Au4PO4Br (C2/m)

The starting structure is that of Bi2O2Se (I4/mmm), with Se replaced by equal parts of P and Br and Bi replaced by Au in one ordered arrangement.

VASP relaxed the cell in PBEsol, with PBE PAW potentials (O, P, Br, Au), a 520 eV cutoff, Gaussian smearing of 0.1 eV.

Computing times, on virtual CPUs of a shared server
Method | k-points | One run
PBEsol (VASP) | 9×9×4 | 4.1 min on 2 CPUs
One run is the wall time to compute the 10-atom cell from scratch, at fixed geometry with those k-points, plus any analysis of its bands, orbitals and charges, which differs between methods.

A machine-learned potential finds that this structure, once disturbed, distorts and gains at least 305 meV per atom. The density of states is a broadened average over interpolated bands, and can be 20% or more from the value at the Fermi level itself. The formation energy's elemental references include the Br2 molecule and orthorhombic P.

data_Au4PO4Br
_symmetry_space_group_name_H-M 'C2/m'
_symmetry_Int_Tables_number 12
_cell_length_a 12.22
_cell_length_b 3.515
_cell_length_c 8.534
_cell_angle_alpha 90
_cell_angle_beta 117.28
_cell_angle_gamma 90
loop_
_atom_site_label
_atom_site_fract_x
_atom_site_fract_y
_atom_site_fract_z
O1 0.3154 0 0.1398
O2 0.2689 0 0.6412
P1 0 0 0.5
Br1 0 0 0
Au1 0.6879 0 0.0987
Au2 0.3637 0 0.4696

Method | Formation energy (eV/atom) | Volume per atom (Å³) | Density of states at E_F (states/eV per atom)
PBEsol | 0.167 | 16.29 | 0.57

It has no band gap in PBEsol, and the states at the Fermi level are mainly Au d and O p. r2SCAN in the program VASP has no result, as its relaxation didn't settle in 14 steps. The machine-learned potential SevenNet-l3i5 has no result, as it relaxes the crystal to another structure.

In PBEsol it is unstable against its elements.